Relaxed structures: LaRh2PtB

In LaRh2PtB, a fraction x of the Pt atoms was replaced by Ni. Every composition used one cell of 10 atoms with 2 of these sites, and the atoms and the lattice relaxed.

LaRh2PtB (P4/mmm), relaxed in optB88-vdW (VASP):
{"group": "P4/mmm", "cell": {"a": 4.343, "c": 4.286}, "sites": [["B", "1d", 0.5, 0.5, 0.5], ["La", "1a", 0, 0, 0], ["Pt", "1c", 0.5, 0.5, 0], ["Rh", "2e", 0, 0.5, 0.5]]}

LaRh2PtB (P4/mmm), relaxed in r2SCAN+rVV10 (our DFT code):
{"group": "P4/mmm", "cell": {"a": 4.303, "c": 4.24}, "sites": [["B", "1d", 0.5, 0.5, 0.5], ["La", "1a", 0, 0, 0], ["Pt", "1c", 0.5, 0.5, 0], ["Rh", "2e", 0, 0.5, 0.5]]}

LaRh2PtB (P4/mmm), relaxed in HISS (our DFT code):
{"group": "P4/mmm", "cell": {"a": 4.296, "c": 4.225}, "sites": [["B", "1d", 0.5, 0.5, 0.5], ["La", "1a", 0, 0, 0], ["Pt", "1c", 0.5, 0.5, 0], ["Rh", "2e", 0, 0.5, 0.5]]}

La2Rh4NiPtB2 (I4/mmm), relaxed in PBEsol (our DFT code):
{"group": "I4/mmm", "cell": {"a": 6.016, "c": 8.279}, "sites": [["B", "4e", 0, 0, 0.2397], ["La", "4c", 0, 0.5, 0], ["Ni", "2a", 0, 0, 0], ["Pt", "2b", 0, 0, 0.5], ["Rh", "8f", 0.25, 0.25, 0.25]]}

La2Rh4NiPtB2 (I4/mmm), relaxed in optB88-vdW (VASP):
{"group": "I4/mmm", "cell": {"a": 6.105, "c": 8.391}, "sites": [["B", "4e", 0, 0, 0.2395], ["La", "4c", 0, 0.5, 0], ["Ni", "2a", 0, 0, 0], ["Pt", "2b", 0, 0, 0.5], ["Rh", "8f", 0.25, 0.25, 0.25]]}

La2Rh4NiPtB2 (I4/mmm), relaxed in r2SCAN+rVV10 (our DFT code):
{"group": "I4/mmm", "cell": {"a": 6.048, "c": 8.299}, "sites": [["B", "4e", 0, 0, 0.2393], ["La", "4c", 0, 0.5, 0], ["Ni", "2a", 0, 0, 0], ["Pt", "2b", 0, 0, 0.5], ["Rh", "8f", 0.25, 0.25, 0.25]]}

La2Rh4NiPtB2 (I4/mmm), relaxed in r2SCAN-L (VASP):
{"group": "I4/mmm", "cell": {"a": 6.102, "c": 8.378}, "sites": [["B", "4e", 0, 0, 0.2391], ["La", "4c", 0, 0.5, 0], ["Ni", "2a", 0, 0, 0], ["Pt", "2b", 0, 0, 0.5], ["Rh", "8f", 0.25, 0.25, 0.25]]}

La2Rh4NiPtB2 (I4/mmm), relaxed in HSE06 (our DFT code):
{"group": "I4/mmm", "cell": {"a": 6.036, "c": 8.324}, "sites": [["B", "4e", 0, 0, 0.2399], ["La", "4c", 0, 0.5, 0], ["Ni", "2a", 0, 0, 0], ["Pt", "2b", 0, 0, 0.5], ["Rh", "8f", 0.25, 0.25, 0.25]]}

La2Rh4NiPtB2 (I4/mmm), relaxed in HISS (our DFT code):
{"group": "I4/mmm", "cell": {"a": 6.024, "c": 8.311}, "sites": [["B", "4e", 0, 0, 0.2398], ["La", "4c", 0, 0.5, 0], ["Ni", "2a", 0, 0, 0], ["Pt", "2b", 0, 0, 0.5], ["Rh", "8f", 0.25, 0.25, 0.25]]}

LaRh2NiB (P4/mmm), relaxed in optB88-vdW (VASP):
{"group": "P4/mmm", "cell": {"a": 4.289, "c": 4.11}, "sites": [["B", "1d", 0.5, 0.5, 0.5], ["La", "1a", 0, 0, 0], ["Ni", "1c", 0.5, 0.5, 0], ["Rh", "2e", 0, 0.5, 0.5]]}

LaRh2NiB (P4/mmm), relaxed in r2SCAN-L (VASP):
{"group": "P4/mmm", "cell": {"a": 4.288, "c": 4.097}, "sites": [["B", "1d", 0.5, 0.5, 0.5], ["La", "1a", 0, 0, 0], ["Ni", "1c", 0.5, 0.5, 0], ["Rh", "2e", 0, 0.5, 0.5]]}

LaRh2NiB (P4/mmm), relaxed in HISS (our DFT code):
{"group": "P4/mmm", "cell": {"a": 4.221, "c": 4.093}, "sites": [["B", "1d", 0.5, 0.5, 0.5], ["La", "1a", 0, 0, 0], ["Ni", "1c", 0.5, 0.5, 0], ["Rh", "2e", 0, 0.5, 0.5]]}
